Monoclinic AgHg2InSe2S2 from first principles

This crystal was derived from AgHg2InS4 (I-42m) by replacing 50% of the S by Se in an ordered pattern, then rearranging the Se and S atoms into a pattern of space group Cm.

We optimised the atoms and lattice with plane-wave r2SCAN in VASP, keeping the symmetry. We then ran the hybrid HSE06 (VASP) on the result. For comparison we relaxed it with PBEsol (VASP).

Computing times, on virtual CPUs of a shared Intel Xeon server
Method | k-points | One run
r2SCAN (VASP) | 4×4×3 | not given
r2SCAN (GPAW) | 4×4×3 | 22 min on 8 CPUs
PBEsol (VASP) | 4×4×3 | not given
HSE06 (VASP) | 2×2×2 | not given
One run is the wall time to compute the 16-atom cell from scratch, at fixed geometry with those k-points, plus any analysis of its bands, orbitals and charges, which differs between methods.

Spin-orbit coupling is left out of the properties listed below, though the crystal holds Hg. The formation energy's elemental references include the S8 molecule.

The crystal is monoclinic (Cm). Its primitive cell in POSCAR format:
AgHg2InSe2S2
1.0
-2.9993 3.0294 -5.9278
3.0294 -2.9993 -5.9278
-6.0471 -6.0471 0.0303
Se S Ag In Hg
4 4 2 2 4
Direct
0.3686 0.8723 0.9934
0.8804 0.8804 0.7484
0.3848 0.3848 0.2551
0.8723 0.3686 0.9934
0.8783 0.363 0.4945
0.363 0.8783 0.4945
0.3794 0.3794 0.7509
0.8731 0.8731 0.2665
0.9877 0.9877 0.024
0.5128 0.5128 0.5193
0.4967 0.4967 0.9939
0.0029 0.0029 0.4968
0.4952 0.006 0.7358
0.9995 0.4994 0.2488
0.006 0.4952 0.7358
0.4994 0.9995 0.2488

At 0 K, the machine-learned potential PET-OMat-S finds no imaginary vibration at the zone centre.

Property | Method and value
Band gap (eV) | r2SCAN gives 0.08, HSE06 gives 0.67, PBEsol gives 0.00
Formation energy (eV/atom) | r2SCAN gives −0.383, PBEsol gives −0.290
Volume per atom (Å³) | r2SCAN gives 27.01, PBEsol gives 26.33

The r2SCAN gap is so narrow that the bands may be crossed or inverted.